Relaxed structures from a DFT study of interstitial Mo in ZrO2 (P42/nmc)

They can include metastable forms and reference structures, such as a clean host or a free molecule. Learned potentials proposed many of the starting structures, and made any amorphous part.

A periodic cell (MoO40Zr20, charge +3, net moment 1 μB), relaxed in HSE06:
61
Lattice="3.6008 7.2017 -5.2272 3.6008 7.2017 5.2272 7.2017 -3.6008 -5.2272" pbc="T T T"
O 9.871 2.72 -8.055
O 8.087 4.526 -7.591
Zr 9.929 4.487 -6.59
Zr 6.317 4.524 -6.489
O 6.279 2.682 -5.488
O 9.93 2.718 -5.488
O 9.91 6.269 -5.459
O 13.535 9.857 -5.471
O 6.313 6.451 -5.434
O 8.125 0.933 -5.024
O 4.559 4.472 -5.024
O 8.083 4.467 -5.024
O 11.648 8.131 -4.988
O 8.136 8.105 -4.906
Zr 7.957 -0.769 -3.928
Zr 4.564 2.692 -3.928
Zr 8.104 2.699 -3.941
Zr 4.372 6.154 -3.924
Zr 8.251 6.169 -3.928
Zr 11.712 6.361 -3.924
Mo 6.304 8.102 -3.926
Zr 11.705 9.901 -3.91
Zr 8.236 10.048 -3.924
O 9.874 2.644 -2.863
O 2.712 2.661 -2.876
O 6.334 2.757 -2.864
O 6.308 6.269 -2.944
O 6.299 9.935 -2.945
O 6.276 -0.956 -2.827
O 9.932 6.357 -2.827
O 9.938 9.882 -2.827
O 4.566 0.919 -2.401
O 8.061 0.871 -2.38
O 4.472 4.496 -2.393
O 8.148 4.53 -2.381
O 4.654 8.093 -2.416
O 7.954 8.112 -2.416
O 11.723 8.077 -2.364
O 8.136 11.708 -2.392
Zr 2.703 0.899 -1.59
Zr 6.303 4.491 -1.36
Zr 9.879 8.114 -1.363
Zr 6.304 11.71 -1.361
Zr 6.312 0.898 -1.264
Zr 2.69 4.476 -1.261
Zr 9.896 4.5 -1.264
Zr 6.303 8.1 -1.034
O 2.694 2.549 -0.208
O 6.275 2.743 -0.244
O 6.323 6.237 -0.223
O 9.9 6.332 -0.232
O 6.285 9.964 -0.223
O 4.447 4.528 0.203
O 8.161 4.47 0.239
O 0.87 0.895 0.321
O 4.543 8.111 0.252
O 8.064 8.091 0.251
Zr 8.096 6.24 1.304
Zr 4.442 6.308 1.3
O 6.294 6.34 2.352
O 4.441 8.082 2.827

A periodic cell (MoO40Zr20, charge +2), relaxed in HSE06:
61
Lattice="3.6008 7.2017 -5.2272 3.6008 7.2017 5.2272 7.2017 -3.6008 -5.2272" pbc="T T T"
O 9.864 2.709 -8.065
O 8.088 4.529 -7.583
Zr 9.919 4.49 -6.589
Zr 6.312 4.517 -6.493
O 6.276 2.686 -5.494
O 9.935 2.714 -5.495
O 9.902 6.273 -5.467
O 13.526 9.863 -5.478
O 6.312 6.388 -5.394
O 8.114 0.939 -5.013
O 4.527 4.463 -5.016
O 8.097 4.459 -5.015
O 8.133 8.104 -4.976
O 11.659 8.117 -4.978
Zr 7.969 -0.782 -3.924
Zr 4.536 2.674 -3.928
Zr 8.103 2.699 -3.923
Zr 4.383 6.166 -3.925
Zr 8.236 6.18 -3.927
Zr 11.733 6.333 -3.923
Mo 6.305 8.099 -3.926
Zr 11.705 9.904 -3.927
Zr 8.225 10.038 -3.924
O 6.318 2.747 -2.873
O 9.889 2.654 -2.874
O 6.306 6.273 -2.876
O 6.301 9.924 -2.874
O 6.265 -0.926 -2.836
O 2.71 2.67 -2.845
O 9.941 6.326 -2.835
O 9.945 9.891 -2.838
O 4.591 8.093 -2.46
O 8.017 8.106 -2.458
O 4.541 0.92 -2.407
O 8.067 0.879 -2.373
O 4.475 4.504 -2.382
O 8.143 4.521 -2.374
O 11.72 8.072 -2.355
O 8.132 11.698 -2.382
Zr 2.701 0.898 -1.482
Zr 9.887 8.113 -1.36
Zr 6.292 0.898 -1.281
Zr 2.693 4.483 -1.263
Zr 6.304 4.513 -1.344
Zr 9.915 4.501 -1.279
Zr 6.306 11.691 -1.346
Zr 6.303 8.104 -1.143
O 6.284 2.736 -0.251
O 2.699 2.611 -0.164
O 6.324 6.265 -0.217
O 9.909 6.329 -0.242
O 6.283 9.94 -0.215
O 0.879 0.896 0.248
O 4.48 4.538 0.21
O 8.148 4.487 0.248
O 4.532 8.109 0.221
O 8.073 8.094 0.223
Zr 4.472 6.326 1.298
Zr 8.077 6.268 1.306
O 6.295 6.332 2.38
O 4.464 8.082 2.818

A periodic cell (MoO40Zr20, charge +4, net moment 2 μB), relaxed in HSE06:
61
Lattice="3.6008 7.2017 -5.2272 3.6008 7.2017 5.2272 7.2017 -3.6008 -5.2272" pbc="T T T"
O 9.842 2.704 -8.039
O 8.088 4.543 -7.609
Zr 9.929 4.493 -6.582
Zr 6.311 4.546 -6.498
O 6.259 2.701 -5.473
O 9.925 2.724 -5.473
O 9.868 6.308 -5.453
O 6.307 6.425 -5.464
O 13.562 9.904 -5.449
O 8.102 0.958 -5.038
O 4.513 4.468 -5.033
O 8.084 4.463 -5.042
O 11.665 8.164 -5.015
O 8.037 8.118 -4.863
Zr 8.09 2.711 -3.953
Zr 7.889 -0.714 -3.938
Zr 4.566 2.677 -3.922
Zr 4.314 6.109 -3.914
Zr 8.295 6.135 -3.942
Zr 11.728 6.394 -3.926
Mo 6.294 8.111 -3.924
Zr 11.687 9.917 -3.898
Zr 8.261 10.124 -3.92
O 6.293 6.369 -2.984
O 6.287 9.847 -2.974
O 2.708 2.693 -2.877
O 6.244 -0.899 -2.823
O 6.339 2.73 -2.836
O 9.842 2.696 -2.836
O 9.938 6.323 -2.823
O 9.933 9.921 -2.813
O 8.084 0.844 -2.402
O 4.541 0.942 -2.384
O 4.488 4.531 -2.405
O 8.1 4.58 -2.403
O 4.596 8.1 -2.389
O 7.983 8.115 -2.383
O 11.692 8.084 -2.378
O 8.091 11.697 -2.405
Zr 2.689 0.913 -1.568
Zr 9.85 8.132 -1.355
Zr 6.32 0.907 -1.31
Zr 2.667 4.48 -1.272
Zr 6.282 4.488 -1.318
Zr 9.86 4.521 -1.312
Zr 6.299 11.747 -1.316
Zr 6.29 8.12 -1.051
O 2.69 2.603 -0.23
O 6.222 2.728 -0.223
O 6.315 6.262 -0.239
O 9.916 6.318 -0.224
O 6.268 9.972 -0.234
O 8.114 4.467 0.21
O 4.471 4.564 0.193
O 4.518 8.14 0.259
O 8.062 8.093 0.26
O 0.954 0.909 0.357
Zr 8.054 6.237 1.3
Zr 4.413 6.354 1.303
O 6.27 6.335 2.347
O 4.439 8.085 2.842

A periodic cell (MoO40Zr20, charge +6), relaxed in DD-RSH-CAM:
61
Lattice="3.6008 7.2017 -5.2272 3.6008 7.2017 5.2272 7.2017 -3.6008 -5.2272" pbc="T T T"
O 9.782 2.641 -7.972
O 8.083 4.521 -7.626
Zr 9.937 4.455 -6.566
Zr 6.301 4.563 -6.518
O 6.234 6.482 -5.601
O 6.241 2.713 -5.46
O 9.916 2.69 -5.434
O 9.87 6.331 -5.448
O 13.589 9.935 -5.389
O 8.045 0.989 -5.115
O 8.094 4.472 -5.077
O 11.707 8.179 -5.073
O 4.476 4.437 -5.028
O 7.856 8.101 -4.759
O 4.575 8.05 -4.672
Zr 7.871 -0.656 -4.035
Zr 8.1 2.731 -3.994
Zr 11.753 6.406 -3.969
Mo 6.224 8.002 -3.952
Zr 4.634 2.641 -3.924
Zr 8.389 6.096 -3.935
Zr 11.655 9.878 -3.868
Zr 8.278 10.11 -3.883
Zr 4.211 6.007 -3.844
O 6.309 6.365 -3.209
O 6.244 9.634 -3.134
O 2.737 2.668 -2.964
O 6.305 -0.984 -2.831
O 6.39 2.672 -2.803
O 9.8 2.707 -2.796
O 9.972 6.269 -2.814
O 9.915 9.884 -2.776
O 8.164 0.762 -2.481
O 4.604 0.893 -2.378
O 4.507 4.499 -2.39
O 8.049 4.603 -2.438
O 11.67 8.037 -2.427
O 8.043 11.643 -2.411
O 4.665 7.855 -2.273
O 7.943 8.017 -2.329
Zr 2.706 0.893 -1.71
Zr 6.421 0.852 -1.408
Zr 9.806 4.491 -1.378
Zr 2.633 4.449 -1.292
Zr 9.837 8.12 -1.342
Zr 6.269 4.371 -1.238
Zr 6.308 11.799 -1.243
Zr 6.295 8.068 -0.957
O 2.507 2.533 -0.345
O 6.316 6.182 -0.277
O 6.221 9.962 -0.315
O 6.151 2.608 -0.178
O 9.915 6.258 -0.228
O 8.06 4.385 0.181
O 4.434 4.493 0.2
O 4.499 8.117 0.307
O 8.084 8.053 0.293
Zr 8.075 6.155 1.289
Zr 4.374 6.321 1.314
O 6.268 6.287 2.275
O 4.416 8.011 2.876

A periodic cell (MoO40Zr20, charge +5, net moment 1 μB), relaxed in DD-RSH-CAM:
61
Lattice="3.6008 7.2017 -5.2272 3.6008 7.2017 5.2272 7.2017 -3.6008 -5.2272" pbc="T T T"
O 9.805 2.638 -8.024
O 8.082 4.512 -7.617
Zr 9.935 4.429 -6.591
Zr 6.268 4.532 -6.53
O 6.059 6.415 -5.561
O 6.232 2.7 -5.485
O 9.925 2.69 -5.458
O 9.906 6.286 -5.461
O 13.606 9.928 -5.427
O 8.068 0.99 -5.105
O 8.07 4.452 -5.072
O 4.454 4.409 -5.024
O 11.692 8.166 -5.048
O 7.888 7.96 -4.846
Zr 7.852 -0.641 -4.012
Zr 8.1 2.719 -3.958
Zr 4.593 2.638 -3.933
Zr 4.293 6.055 -3.896
Zr 8.38 6.064 -3.939
Zr 11.762 6.381 -3.944
Mo 6.233 8.032 -3.935
Zr 11.671 9.877 -3.871
Zr 8.228 10.064 -3.915
O 6.409 6.349 -3.133
O 6.133 9.685 -3.04
O 2.74 2.669 -2.911
O 6.286 -0.976 -2.831
O 6.35 2.69 -2.835
O 9.843 2.687 -2.824
O 9.961 6.29 -2.813
O 9.918 9.888 -2.825
O 8.117 0.832 -2.451
O 4.579 0.865 -2.386
O 4.523 4.535 -2.394
O 8.091 4.536 -2.417
O 11.683 8.04 -2.406
O 7.96 8.17 -2.376
O 8.027 11.598 -2.41
O 4.63 7.793 -2.293
Zr 2.715 0.878 -1.624
Zr 6.379 0.842 -1.371
Zr 9.835 8.14 -1.365
Zr 6.28 4.384 -1.26
Zr 2.674 4.462 -1.303
Zr 9.845 4.503 -1.342
Zr 6.294 11.777 -1.251
Zr 6.285 8.081 -1.011
O 2.696 2.567 -0.276
O 6.346 6.197 -0.281
O 6.213 9.952 -0.278
O 6.127 2.607 -0.217
O 9.874 6.296 -0.239
O 8.072 4.389 0.197
O 4.468 4.519 0.208
O 4.531 8.101 0.307
O 8.057 8.063 0.275
O 0.933 0.973 0.502
Zr 8.054 6.174 1.282
Zr 4.402 6.315 1.303
O 6.261 6.279 2.306
O 4.438 8.061 2.884

A periodic cell (MoO40Zr20, charge +4), relaxed in DD-RSH-CAM:
61
Lattice="3.6008 7.2017 -5.2272 3.6008 7.2017 5.2272 7.2017 -3.6008 -5.2272" pbc="T T T"
O 9.889 2.725 -8.02
O 8.071 4.501 -7.603
Zr 6.289 4.441 -6.543
Zr 9.848 4.512 -6.54
O 6.301 2.664 -5.479
O 9.906 2.735 -5.477
O 6.314 6.675 -5.454
O 13.537 9.825 -5.473
O 9.921 6.27 -5.439
O 8.129 0.916 -5.06
O 4.652 4.492 -5.052
O 8.078 4.484 -5.061
O 11.616 8.147 -4.978
O 8.251 8.107 -4.739
Zr 8.104 2.699 -3.951
Zr 7.947 -0.768 -3.915
Zr 4.59 2.726 -3.935
Zr 4.377 6.147 -3.937
Zr 8.261 6.167 -3.915
Zr 11.681 6.388 -3.918
Mo 6.304 8.103 -3.924
Zr 11.706 9.9 -3.901
Zr 8.232 10.055 -3.938
O 6.319 6.157 -3.106
O 6.289 10.05 -3.111
O 9.858 2.609 -2.875
O 2.712 2.68 -2.915
O 6.349 2.792 -2.877
O 6.294 -1.046 -2.798
O 9.914 6.447 -2.799
O 9.921 9.879 -2.794
O 4.618 0.912 -2.39
O 8.025 0.873 -2.379
O 4.476 4.488 -2.412
O 8.183 4.527 -2.38
O 4.875 8.086 -2.394
O 7.736 8.122 -2.392
O 11.738 8.101 -2.375
O 8.131 11.714 -2.413
Zr 2.704 0.9 -1.73
Zr 6.327 4.484 -1.402
Zr 6.279 11.717 -1.401
Zr 2.716 4.556 -1.314
Zr 9.956 8.088 -1.314
Zr 6.317 0.92 -1.222
Zr 9.891 4.479 -1.221
Zr 6.304 8.1 -0.892
O 2.695 2.328 -0.23
O 6.273 2.776 -0.246
O 6.318 6.184 -0.232
O 9.888 6.33 -0.212
O 6.292 10.017 -0.234
O 4.355 4.51 0.175
O 8.194 4.453 0.25
O 4.527 8.11 0.293
O 8.081 8.091 0.294
O 0.756 0.893 0.486
Zr 8.127 6.212 1.31
Zr 4.416 6.274 1.293
O 6.293 6.32 2.315
O 4.389 8.09 2.838

A periodic cell (MoO40Zr20, charge +3, net moment 1 μB), relaxed in DD-RSH-CAM:
61
Lattice="3.6008 7.2017 -5.2272 3.6008 7.2017 5.2272 7.2017 -3.6008 -5.2272" pbc="T T T"
O 9.871 2.723 -8.07
O 8.085 4.529 -7.576
Zr 9.93 4.488 -6.594
Zr 6.316 4.524 -6.485
O 6.276 2.679 -5.503
O 9.933 2.72 -5.504
O 9.906 6.267 -5.47
O 6.313 6.457 -5.45
O 13.541 9.857 -5.483
O 8.128 0.933 -5.008
O 4.561 4.473 -5.008
O 8.08 4.467 -5.008
O 11.645 8.132 -4.974
O 8.136 8.105 -4.886
Zr 7.959 -0.769 -3.928
Zr 4.565 2.691 -3.928
Zr 8.104 2.699 -3.943
Zr 4.373 6.156 -3.924
Zr 8.249 6.169 -3.929
Zr 11.713 6.362 -3.924
Mo 6.304 8.102 -3.926
Zr 11.705 9.901 -3.909
Zr 8.235 10.047 -3.924
O 6.308 6.27 -2.965
O 6.299 9.934 -2.966
O 9.873 2.641 -2.877
O 2.712 2.654 -2.889
O 6.335 2.76 -2.878
O 6.277 -0.958 -2.843
O 9.931 6.36 -2.843
O 9.938 9.879 -2.843
O 4.568 0.921 -2.387
O 8.06 0.866 -2.368
O 4.47 4.5 -2.382
O 8.148 4.535 -2.368
O 4.66 8.093 -2.4
O 7.948 8.111 -2.4
O 8.138 11.703 -2.381
O 11.725 8.074 -2.348
Zr 2.703 0.899 -1.594
Zr 6.301 4.491 -1.363
Zr 9.879 8.113 -1.367
Zr 6.306 11.71 -1.364
Zr 6.312 0.897 -1.262
Zr 2.691 4.476 -1.256
Zr 9.896 4.501 -1.261
Zr 6.303 8.1 -1.029
O 6.27 2.743 -0.256
O 2.694 2.542 -0.224
O 6.325 6.235 -0.236
O 9.904 6.334 -0.243
O 6.283 9.966 -0.237
O 4.445 4.527 0.219
O 0.87 0.895 0.341
O 8.164 4.469 0.253
O 4.55 8.111 0.266
O 8.057 8.091 0.265
Zr 8.096 6.239 1.304
Zr 4.442 6.308 1.3
O 6.293 6.347 2.338
O 4.439 8.081 2.84

A periodic cell (MoO40Zr20, charge +2), relaxed in DD-RSH-CAM:
61
Lattice="3.6008 7.2017 -5.2272 3.6008 7.2017 5.2272 7.2017 -3.6008 -5.2272" pbc="T T T"
O 9.863 2.715 -8.085
O 8.085 4.532 -7.567
Zr 9.918 4.489 -6.592
Zr 6.314 4.514 -6.484
O 6.273 2.68 -5.512
O 9.938 2.717 -5.513
O 9.896 6.268 -5.483
O 13.53 9.862 -5.492
O 6.311 6.391 -5.409
O 8.119 0.939 -4.993
O 4.529 4.463 -4.997
O 8.091 4.459 -4.995
O 8.137 8.102 -4.958
O 11.656 8.117 -4.964
Zr 7.975 -0.785 -3.926
Zr 4.536 2.674 -3.927
Zr 8.104 2.7 -3.923
Zr 4.386 6.171 -3.924
Zr 8.235 6.182 -3.927
Zr 11.731 6.335 -3.923
Mo 6.304 8.102 -3.926
Zr 11.704 9.901 -3.929
Zr 8.221 10.031 -3.925
O 6.266 -0.927 -2.854
O 2.71 2.661 -2.86
O 6.319 2.748 -2.887
O 9.889 2.65 -2.887
O 6.306 6.268 -2.894
O 9.941 6.327 -2.854
O 6.302 9.932 -2.889
O 9.944 9.886 -2.857
O 4.541 0.922 -2.393
O 8.064 0.875 -2.359
O 4.47 4.51 -2.369
O 8.145 4.524 -2.359
O 4.594 8.096 -2.445
O 8.013 8.105 -2.442
O 8.138 11.692 -2.369
O 11.724 8.069 -2.338
Zr 2.702 0.9 -1.477
Zr 6.3 4.515 -1.351
Zr 9.89 8.11 -1.367
Zr 6.307 11.689 -1.35
Zr 6.289 0.896 -1.273
Zr 2.692 4.485 -1.257
Zr 9.918 4.505 -1.275
Zr 6.303 8.103 -1.147
O 6.28 2.741 -0.265
O 9.915 6.333 -0.255
O 2.7 2.609 -0.179
O 6.326 6.264 -0.231
O 6.281 9.94 -0.229
O 4.479 4.538 0.231
O 4.542 8.111 0.235
O 8.065 8.094 0.236
O 0.873 0.897 0.266
O 8.151 4.486 0.263
Zr 4.47 6.329 1.297
Zr 8.076 6.269 1.304
O 6.295 6.34 2.367
O 4.466 8.079 2.833

A periodic cell (MoO40Zr20, charge +4, net moment 2 μB), relaxed in DD-RSH-CAM:
61
Lattice="3.6008 7.2017 -5.2272 3.6008 7.2017 5.2272 7.2017 -3.6008 -5.2272" pbc="T T T"
O 9.838 2.709 -8.052
O 8.085 4.546 -7.595
Zr 9.927 4.493 -6.583
Zr 6.31 4.545 -6.498
O 6.256 2.699 -5.486
O 9.928 2.726 -5.486
O 9.864 6.308 -5.466
O 6.307 6.423 -5.486
O 13.566 9.908 -5.462
O 8.106 0.962 -5.025
O 4.515 4.465 -5.02
O 8.08 4.46 -5.029
O 11.662 8.165 -5.002
O 8.037 8.117 -4.844
Zr 8.09 2.711 -3.952
Zr 7.887 -0.71 -3.936
Zr 4.567 2.674 -3.922
Zr 4.311 6.107 -3.915
Zr 8.298 6.133 -3.94
Zr 11.732 6.395 -3.927
Mo 6.294 8.111 -3.925
Zr 11.688 9.917 -3.899
Zr 8.265 10.126 -3.921
O 6.293 6.369 -3.003
O 6.288 9.848 -2.995
O 2.71 2.689 -2.895
O 6.24 -0.902 -2.836
O 6.34 2.734 -2.85
O 9.841 2.692 -2.849
O 9.942 6.326 -2.835
O 9.938 9.915 -2.826
O 8.087 0.839 -2.389
O 4.548 0.946 -2.368
O 4.488 4.536 -2.391
O 8.096 4.585 -2.391
O 4.595 8.101 -2.366
O 7.983 8.115 -2.361
O 11.695 8.081 -2.365
O 8.09 11.692 -2.391
Zr 2.689 0.913 -1.573
Zr 9.851 8.132 -1.356
Zr 6.325 0.905 -1.312
Zr 2.668 4.48 -1.271
Zr 6.28 4.484 -1.315
Zr 9.855 4.523 -1.314
Zr 6.301 11.751 -1.313
Zr 6.29 8.119 -1.046
O 2.69 2.604 -0.252
O 6.32 6.256 -0.254
O 6.217 2.724 -0.236
O 9.92 6.318 -0.237
O 6.263 9.979 -0.25
O 8.117 4.466 0.224
O 4.469 4.568 0.207
O 4.521 8.141 0.276
O 8.058 8.091 0.278
O 0.954 0.909 0.377
Zr 8.05 6.236 1.3
Zr 4.413 6.357 1.304
O 6.268 6.34 2.33
O 4.432 8.082 2.858

A periodic cell (MoO40Zr20, charge +5, atomic moments summing to 0.9 μB), relaxed in r2SCAN:
61
Lattice="3.6008 7.2017 -5.2272 3.6008 7.2017 5.2272 7.2017 -3.6008 -5.2272" pbc="T T T"
O 9.891 2.707 -8.026
O 8.126 4.56 -7.66
Zr 9.967 4.461 -6.589
Zr 6.329 4.536 -6.529
O 9.96 2.699 -5.457
O 6.315 6.428 -5.463
O 6.286 2.711 -5.431
O 9.938 6.305 -5.448
O 13.667 9.993 -5.424
O 8.13 0.936 -5.095
O 8.139 4.413 -5.132
O 4.531 4.486 -5.05
O 11.734 8.211 -5.056
O 8.088 8.037 -4.759
Zr 8.103 2.676 -3.959
Zr 8.344 6.045 -4.017
Zr 7.826 -0.675 -3.936
Zr 4.597 2.693 -3.924
Zr 4.384 6.144 -3.918
Zr 11.738 6.427 -3.946
Mo 6.376 8.176 -3.933
Zr 11.737 9.927 -3.874
Zr 8.307 10.149 -3.896
O 6.2 9.869 -3.09
O 6.469 6.515 -2.989
O 2.735 2.734 -2.897
O 6.245 -0.883 -2.786
O 6.358 2.71 -2.799
O 9.855 2.716 -2.809
O 9.906 6.378 -2.808
O 9.999 9.967 -2.772
O 8.091 4.559 -2.476
O 4.553 0.941 -2.365
O 8.108 0.871 -2.437
O 4.573 4.597 -2.436
O 4.633 8.044 -2.416
O 11.72 8.094 -2.415
O 8.084 11.681 -2.417
O 7.985 8.417 -2.314
Zr 2.681 0.923 -1.615
Zr 9.83 4.56 -1.364
Zr 9.873 8.167 -1.358
Zr 6.35 0.9 -1.333
Zr 6.308 4.432 -1.266
Zr 2.731 4.469 -1.301
Zr 6.321 11.812 -1.271
Zr 6.318 8.123 -1.021
O 2.949 2.593 -0.303
O 6.27 9.999 -0.253
O 6.212 2.683 -0.179
O 6.375 6.26 -0.247
O 9.892 6.313 -0.208
O 8.106 4.441 0.153
O 4.548 4.594 0.174
O 4.532 8.139 0.244
O 1.109 1.035 0.333
O 8.086 8.102 0.282
Zr 8.051 6.224 1.284
Zr 4.41 6.36 1.293
O 6.263 6.321 2.348
O 4.43 8.143 2.812
